Computed properties of Mo6IrCu (Pm-3)

This crystal was built from Mo6IrAu (Pm-3; itself made from Ti3Pt by substitution) by replacing Au by Cu.

We optimised the atoms and lattice with plane-wave PBE, keeping the symmetry. For comparison we relaxed it with the machine-learned potential PET-OMat-S.

Computing times, on virtual CPUs of a shared Intel Xeon (Granite Rapids) server
Method | k-points | One run
PBE | 7×7×7 | 40 s on 1 CPU
PET-OMat-S | n/a | under 1 s on 1 CPU
One run is the wall time to compute the 8-atom cell from scratch, at fixed geometry with those k-points, plus any analysis of its bands, orbitals and charges, which differs between methods.

The density of states is a broadened average over interpolated bands, and can be 20% or more from the value at the Fermi level itself. The k-mesh alone can make changes of about 3% in the density of states, so its trend here is hardly resolved.

The crystal is cubic (Pm-3). Its primitive cell in JSON:
{"lattice_angstrom": [[0.0, -3.5031, 3.5031], [0.0, 3.5031, 3.5031], [-4.9541, 0.0, 0.0]], "species": ["Mo", "Mo", "Mo", "Mo", "Mo", "Mo", "Ir", "Cu"], "fractional": [[0.0, 0.5, 0.2482], [0.0, 0.5, 0.7518], [0.7518, 0.0, 0.5], [0.2482, 0.0, 0.5], [0.5, 0.2482, 0.0], [0.5, 0.7518, 0.0], [0.5, 0.5, 0.5], [0.0, 0.0, 0.0]]}

Property | PBE | PET-OMat-S
Formation energy (eV/atom) | 0.013 | 0.000
Volume per atom (Å³) | 15.20 | 15.13
Bulk modulus (GPa) | 257 | 249
Density of states at E_F (states/eV per atom) | 1.11 | n/a
Shear modulus (GPa) | 80 | 82
Highest phonon at Γ (cm⁻¹) | 261 | 274

It has no band gap in PBE, and the states at the Fermi level are mainly Mo d.

At 0 K, PBE finds no imaginary vibration at the zone centre.